Relaxed structures: InS

Sheets with different numbers of (0001) layers were taken from layered InS, stacked as in the bulk. Each sheet stands free in vacuum, and its atoms and in-plane lattice relaxed.

InS (P-6m2), relaxed in PBE+D3(BJ) (GPAW):
{"group": "P-6m2", "cell": {"a": 3.871, "c": 16.003}, "sites": [["In", "2g", 0, 0, 0.413], ["In", "2h", "1/3", "2/3", 0.087], ["S", "2h", "1/3", "2/3", 0.3391], ["S", "2i", "2/3", "1/3", 0.161]]}

A sheet of InS (P-6m2), 1 layer, relaxed in PBE+D3(BJ) (GPAW):
4
Lattice="3.8598 0 0 -1.9299 3.3427 0 0 0 18.1618" pbc="T T F"
S 1.93 1.114 6.487
In 0 2.228 7.686
In 0 2.228 10.476
S 1.93 1.114 11.675

A sheet of InS (P-6m2), 2 layers, relaxed in PBE+D3(BJ) (GPAW):
8
Lattice="3.8639 0 0 -1.9319 3.3462 0 0 0 26.1942" pbc="T T F"
S 1.932 1.115 6.481
In 0 2.231 7.677
In 0 2.231 10.466
S 1.932 1.115 11.656
S 0 2.231 14.539
In 0 0 15.728
In 0 0 18.517
S 0 2.231 19.714

A sheet of InS (P-6m2), 4 layers, relaxed in PBE+D3(BJ) (GPAW):
16
Lattice="3.867 0 0 -1.9335 3.3489 0 0 0 42.2599" pbc="T T F"
S 1.933 1.116 6.502
In 0 2.233 7.697
In 0 2.233 10.486
S 1.933 1.116 11.673
S 0 2.233 14.542
In 0 0 15.728
In 0 0 18.514
S 0 2.233 19.699
S 1.933 1.116 22.559
In 0 2.233 23.745
In 0 2.233 26.532
S 1.933 1.116 27.718
S 0 2.233 30.589
In 0 0 31.775
In 0 0 34.564
S 0 2.233 35.758
